Trigonal La2RhTe from first principles

This crystal was derived from La2PtSe (R-3m) by replacing Se by Te, then replacing Pt by Ir, then replacing Ir by Rh.

How was it computed?
Our DFT code relaxed the cell in PBEsol, with our DFT code's soft PAW datasets, plane waves to 420 eV, Gaussian smearing of 0.1 eV. A copy was also relaxed with the hybrid HSE06 (our DFT code), the machine-learned potential PET-OMat-S and r2SCAN (VASP).

Computing times, on virtual CPUs of a shared AMD EPYC server
Method | k-points | One run
PBEsol (our DFT code) | 10×10×10 | 37 s on 1 CPU
v2-sregTM (VASP) | 10×10×10 | not given
r2SCAN (VASP) | 10×10×10 | not given
HSE06 (our DFT code) | 10×10×10 | 38 s on 12 CPUs
PET-OMat-S | n/a | under 1 s on 1 CPU
One run is the wall time to compute the 4-atom cell from scratch, at fixed geometry with those k-points, plus any analysis of its bands, orbitals and charges, which differs between methods.

The Fermi velocity is from interpolated bands, which at times puts it 10 to 20% too low. HSE06 tends to make a metal's bands too wide and its moments too large, so a GGA is often nearer to measurement. The density of states is a broadened average over interpolated bands, and can be 20% or more from the value at the Fermi level itself.

Where are the atoms?
The crystal is trigonal (R-3m). Its primitive cell in extended XYZ format, in Å:
4
Lattice="2.1105 3.6555 0 -2.1105 3.6555 0 0 -2.437 7.5141" pbc="T T T"
Te 0 2.437 3.757
La 0 0 5.929
La 0 4.874 1.586
Rh 0 0 0

What does the calculation predict?
Property | PBEsol | HSE06 | PET-OMat-S | r2SCAN
Formation energy (eV/atom) | −1.068 | −1.317 | −1.124 | −1.294
Volume per atom (Å³) | 28.99 | 30.09 | 30.46 | 30.30
Bulk modulus (GPa) | 66 | n/a | 55 | n/a
Density of states at E_F (states/eV per atom) | 0.63 | 0.58 | n/a | 0.66
Shear modulus (GPa) | 27 | n/a | 23 | n/a
Debye temperature from elasticity (K) | 210 | n/a | 193 | n/a
Highest phonon at Γ (cm⁻¹) | 144 | 147 | 138 | 145
Mean Fermi velocity (10⁵ m/s) | 4.3 | 4.8 | n/a | 4.0

It has no band gap in PBEsol, and the states at the Fermi level are mainly La d. It has none in HSE06 either.

What is known of its stability?
At 0 K, PBEsol finds no imaginary vibration at the zone centre.